Relaxed structures: ScPt2Ni

In ScPt2Ni, a fraction x of the Sc atoms was replaced by Nb. Every composition used one cell of 12 atoms with 3 of these sites, and the atoms and the lattice relaxed.

ScPt2Ni (Cmmm), spin-polarized, relaxed in r2SCAN (our DFT code):
{"group": "Cmmm", "cell": {"a": 5.567, "b": 5.568, "c": 3.807}, "sites": [["Ni", "2b", 0, 0.5, 0], ["Pt", "4f", 0.25, 0.25, 0.5], ["Sc", "2a", 0, 0, 0]]}

ScPt2Ni (Cmmm), spin-polarized, relaxed in PBEsol (our DFT code):
{"group": "Cmmm", "cell": {"a": 5.509, "b": 5.51, "c": 3.807}, "sites": [["Ni", "2b", 0, 0.5, 0], ["Pt", "4f", 0.25, 0.25, 0.5], ["Sc", "2a", 0, 0, 0]]}

ScPt2Ni (started in Cmmm), spin-polarized, relaxed in MS-B86bl (VASP):
{"group": "C2/m", "cell": {"a": 5.536, "b": 5.537, "c": 3.833, "beta": 90.01}, "sites": [["Ni", "2b", 0, 0.5, 0], ["Pt", "4f", 0.25, 0.25, 0.5], ["Sc", "2a", 0, 0, 0]]}

ScPt2Ni (Cmmm), spin-polarized, relaxed in r2SCAN+rVV10 (our DFT code):
{"group": "Cmmm", "cell": {"a": 5.545, "b": 5.546, "c": 3.794}, "sites": [["Ni", "2b", 0, 0.5, 0], ["Pt", "4f", 0.25, 0.25, 0.5], ["Sc", "2a", 0, 0, 0]]}

Sc2NbPt6Ni3 (C2/m), relaxed in PBEsol (our DFT code):
{"group": "C2/m", "cell": {"a": 9.415, "b": 5.484, "c": 6.683, "beta": 90.67}, "sites": [["Nb", "2a", 0, 0, 0], ["Ni", "2b", 0, 0.5, 0], ["Ni", "4i", 0.1639, 0, 0.6737], ["Pt", "4e", 0.25, 0.25, 0], ["Pt", "8j", 0.0816, 0.2495, 0.3307], ["Sc", "4i", 0.1681, 0.5, 0.6659]]}

Sc2NbPt6Ni3 (C2/m), relaxed in MS-B86bl (VASP):
{"group": "C2/m", "cell": {"a": 9.46, "b": 5.494, "c": 6.706, "beta": 90.43}, "sites": [["Nb", "2a", 0, 0, 0], ["Ni", "2b", 0, 0.5, 0], ["Ni", "4i", 0.1648, 0, 0.6739], ["Pt", "4e", 0.25, 0.25, 0], ["Pt", "8j", 0.0807, 0.249, 0.3296], ["Sc", "4i", 0.1687, 0.5, 0.6647]]}

Sc2NbPt6Ni3 (C2/m), relaxed in r2SCAN+rVV10 (our DFT code):
{"group": "C2/m", "cell": {"a": 9.425, "b": 5.504, "c": 6.698, "beta": 90.86}, "sites": [["Nb", "2a", 0, 0, 0], ["Ni", "2b", 0, 0.5, 0], ["Ni", "4i", 0.1639, 0, 0.6738], ["Pt", "4e", 0.25, 0.25, 0], ["Pt", "8j", 0.0817, 0.2495, 0.3308], ["Sc", "4i", 0.1681, 0.5, 0.6658]]}

Sc2NbPt6Ni3 (C2/m), relaxed in HSE06 (our DFT code):
{"group": "C2/m", "cell": {"a": 9.467, "b": 5.496, "c": 6.706, "beta": 90.38}, "sites": [["Nb", "2a", 0, 0, 0], ["Ni", "2b", 0, 0.5, 0], ["Ni", "4i", 0.164, 0, 0.6745], ["Pt", "4e", 0.25, 0.25, 0], ["Pt", "8j", 0.081, 0.2492, 0.3298], ["Sc", "4i", 0.1685, 0.5, 0.6655]]}

ScNb2Pt6Ni3 (C2/m), relaxed in PBEsol (our DFT code):
{"group": "C2/m", "cell": {"a": 9.403, "b": 5.49, "c": 6.684, "beta": 90.83}, "sites": [["Nb", "4i", 0.1658, 0.5, 0.6692], ["Ni", "2b", 0, 0.5, 0], ["Ni", "4i", 0.17, 0, 0.6606], ["Pt", "4e", 0.25, 0.25, 0], ["Pt", "8j", 0.0852, 0.2517, 0.3365], ["Sc", "2a", 0, 0, 0]]}

ScNb2Pt6Ni3 (C2/m), relaxed in HSE06 (our DFT code):
{"group": "C2/m", "cell": {"a": 9.419, "b": 5.516, "c": 6.695, "beta": 91.14}, "sites": [["Nb", "4i", 0.1656, 0.5, 0.6697], ["Ni", "2b", 0, 0.5, 0], ["Ni", "4i", 0.1699, 0, 0.6611], ["Pt", "4e", 0.25, 0.25, 0], ["Pt", "8j", 0.0862, 0.2523, 0.3378], ["Sc", "2a", 0, 0, 0]]}

NbPt2Ni (C2/m), spin-polarized, relaxed in r2SCAN (our DFT code):
{"group": "C2/m", "cell": {"a": 5.498, "b": 5.499, "c": 3.87, "beta": 90.04}, "sites": [["Nb", "2a", 0, 0, 0], ["Ni", "2b", 0, 0.5, 0], ["Pt", "4f", 0.25, 0.25, 0.5]]}

NbPt2Ni (C2/m), spin-polarized, relaxed in PBEsol (our DFT code):
{"group": "C2/m", "cell": {"a": 5.469, "b": 5.47, "c": 3.842, "beta": 90.02}, "sites": [["Nb", "2a", 0, 0, 0], ["Ni", "2b", 0, 0.5, 0], ["Pt", "4f", 0.25, 0.25, 0.5]]}

NbPt2Ni (C2/m), spin-polarized, relaxed in r2SCAN+rVV10 (our DFT code):
{"group": "C2/m", "cell": {"a": 5.479, "b": 5.48, "c": 3.858, "beta": 90.03}, "sites": [["Nb", "2a", 0, 0, 0], ["Ni", "2b", 0, 0.5, 0], ["Pt", "4f", 0.25, 0.25, 0.5]]}

NbPt2Ni (C2/m), spin-polarized, relaxed in HSE06 (our DFT code):
{"group": "C2/m", "cell": {"a": 5.478, "b": 5.477, "c": 3.87, "beta": 90.01}, "sites": [["Nb", "2a", 0, 0, 0], ["Ni", "2b", 0, 0.5, 0], ["Pt", "4f", 0.25, 0.25, 0.5]]}
